Computed properties of Ge7SiC8 (R3m)

The starting structure is that of C (Fd-3m), with 7/16 of the C replaced by Ge and 1/16 of the C replaced by Si in one ordered arrangement.

How was it computed?
We optimised the atoms and lattice with plane-wave r2SCAN+rVV10 in VASP, keeping the symmetry.

Computing times, on virtual CPUs of a shared Intel Xeon server
Method | k-points | One run
r2SCAN+rVV10 (VASP) | 11×11×11 | 7.3 min on 16 CPUs
MS0 (VASP) | 11×11×11 | 6.1 min on 16 CPUs
One run is the wall time to compute the 16-atom cell from scratch, at fixed geometry with those k-points, plus any analysis of its bands, orbitals and charges, which differs between methods.

A machine-learned potential finds that this structure, once disturbed, distorts and gains at least 33 meV per atom. The formation energy's elemental references include diamond-cubic C. The density of states is a broadened average over interpolated bands, and can be 20% or more from the value at the Fermi level itself. The k-mesh alone can make changes of about 3% in the density of states, so its trend here is hardly resolved.

Where are the atoms?
The crystal is trigonal (R3m). Its primitive cell in extended XYZ format, in Å:
16
Lattice="1.4891 2.5792 0 -1.4891 2.5792 0 0 -1.7195 25.6191" pbc="T T T"
C 0 1.719 0.287
C 0 3.439 3.029
C 0 3.439 4.511
C 0 3.439 17.915
C 0 0 18.404
C 0 1.719 21.143
C 0 1.719 22.651
C 0 3.439 23.183
Si 0 1.719 10.32
Ge 0 3.439 25.142
Ge 0 1.719 2.213
Ge 0 0 5.438
Ge 0 0 8.049
Ge 0 1.719 12.856
Ge 0 3.439 15.847
Ge 0 0 20.369

What does the calculation predict?
Property | r2SCAN+rVV10
Formation energy (eV/atom) | 0.787
Volume per atom (Å³) | 12.30
Density of states within 0.4 eV of E_F (states/eV per atom) | 0.14

It has no band gap in r2SCAN+rVV10.

What is known of its stability?
In r2SCAN+rVV10 it is unstable against its elements.